Ta4Ni3 (P6/mmm)

The starting structure is a calculated one from the Alexandria database (agm003258032).

Structure relaxed by r2SCAN in our DFT code. Also run on that structure: the hybrid HSE06 (our DFT code). Relaxed separately: PBEsol (our DFT code).

Computing times, on virtual CPUs of a shared AMD EPYC server
Method | k-points | One run
r2SCAN (our DFT code) | 9×9×8 | 42 s on 1 CPU
r2SCAN (GPAW) | 9×9×8 | not given
PBEsol (our DFT code) | 9×9×8 | 23 s on 1 CPU
SCAN (VASP) | 9×9×8 | not given
HSE06 (our DFT code) | 7×7×7 | 50 s on 6 CPUs
HSEsol+SOC (our DFT code) | 7×7×7 | 2.8 min on 16 CPUs
PBEsol+DMFT (w2dynamics) | 12×12×10 | not given
One run is the wall time to compute the 7-atom cell from scratch, at fixed geometry with those k-points, plus any analysis of its bands, orbitals and charges, which differs between methods. DMFT's k-points and times are for primitive cells, which can have fewer atoms, and one run covers its bands and all the iterations of its loop.

The properties listed below are for a state with no moment on Ni. HSE06 tends to make a metal's bands too wide and its moments too large, so a GGA is often nearer to measurement. The density of states is a broadened average over interpolated bands, and can be 20% or more from the value at the Fermi level itself.

The crystal is hexagonal (P6/mmm). Its primitive cell in JSON:
{"lattice_angstrom": [[4.8634, 0.0, 0.0], [-2.4317, 4.2118, 0.0], [0.0, 0.0, 4.9739]], "species": ["Ni", "Ni", "Ni", "Ta", "Ta", "Ta", "Ta"], "fractional": [[0.5, 0.0, 0.5], [0.5, 0.5, 0.5], [0.0, 0.5, 0.5], [0.3333, 0.6667, 0.0], [0.6667, 0.3333, 0.0], [0.0, 0.0, 0.2468], [0.0, 0.0, 0.7532]]}

Property | Method and value
Formation energy (eV/atom) | r2SCAN gives −0.208, PBEsol gives −0.230
Volume per atom (Å³) | r2SCAN gives 14.55, PBEsol gives 14.35
Bulk modulus (GPa) | PBEsol gives 229
Density of states at E_F (states/eV per atom) | r2SCAN gives 0.84, HSE06 gives 0.66, PBEsol gives 0.89
Shear modulus (GPa) | PBEsol gives 126
Debye temperature from elasticity (K) | PBEsol gives 396

It has no band gap in r2SCAN, and the states at the Fermi level are mainly Ta d and Ni d. It has none in HSE06 or HSEsol+SOC either. The force field EAM disagrees on the shear modulus, giving 40 GPa. The machine-learned potential PET-OMat-S disagrees on the shear modulus, giving 92 GPa. Dynamical mean-field theory (PBEsol+DMFT in w2dynamics; U = 8.5 eV and J = 0.93 eV on Ni d) describes the paramagnet at 600 K. Such results depend on U and J. The paramagnet is a Fermi liquid. It has a mass enhancement of 1.1 and no large unscreened d moment.

At 0 K, PBEsol finds an imaginary vibration in a supercell of 126 atoms, which may only come from too few k-points.